Na2CdSnSTe3 (Cm)

Na2CdSnSTe3 was derived from Ag2ZnSnSTe3 (Cm) by replacing Ag by Na, then replacing Zn by Cd.

Our DFT code relaxed the cell in PBEsol, with our DFT code's soft PAW datasets, plane waves to 420 eV, Gaussian smearing of 0.1 eV. That geometry also served for the hybrid HSE06 (VASP) and rMGGAC (VASP).

Computing times, on virtual CPUs of a shared AMD EPYC server
Method | k-points | One run
PBEsol (our DFT code) | 7×7×5 | 2.3 min on 1 CPU
rMGGAC (VASP) | 7×7×5 | not given
HSE06 (VASP) | 6×6×6 | not given
One run is the wall time to compute the 8-atom cell from scratch, at fixed geometry with those k-points, plus any analysis of its bands, orbitals and charges, which differs between methods. HSE06 (VASP) takes its exact exchange from every second k-point along each axis.

Spin-orbit coupling is left out of the properties listed below, though the crystal holds Te. The formation energy's elemental references include the S8 molecule. rMGGAC is the meta-GGA MGGAC with a revised correlation, which also depends on the kinetic energy density.

data_Na2CdSnSTe3
_symmetry_space_group_name_H-M 'Cm'
_symmetry_Int_Tables_number 8
_cell_length_a 8.317
_cell_length_b 8.842
_cell_length_c 7.466
_cell_angle_alpha 90
_cell_angle_beta 111.4
_cell_angle_gamma 90
loop_
_atom_site_label
_atom_site_fract_x
_atom_site_fract_y
_atom_site_fract_z
S1 0.1705 0 0.2477
Cd1 0.4937 0 0.452
Na1 0.4392 0.2797 0.034
Sn1 0.0228 0 0.4765
Te1 0.6859 0 0.1997
Te2 0.0818 0.2517 0.7037

Property | Method and value
Band gap (eV) | PBEsol gives 0.06, HSE06 gives 0.92, rMGGAC gives 1.05
Formation energy (eV/atom) | PBEsol gives −0.517
Volume per atom (Å³) | PBEsol gives 31.95
Bulk modulus (GPa) | PBEsol gives 21
Shear modulus (GPa) | PBEsol gives 5
Debye temperature from elasticity (K) | PBEsol gives 111

r2SCAN in our DFT code has no result, as it relaxes the crystal to another structure. The hybrid HSE06 in our DFT code has no result, as it relaxes the crystal to another structure.

At 0 K, PBEsol finds no imaginary vibration at the zone centre.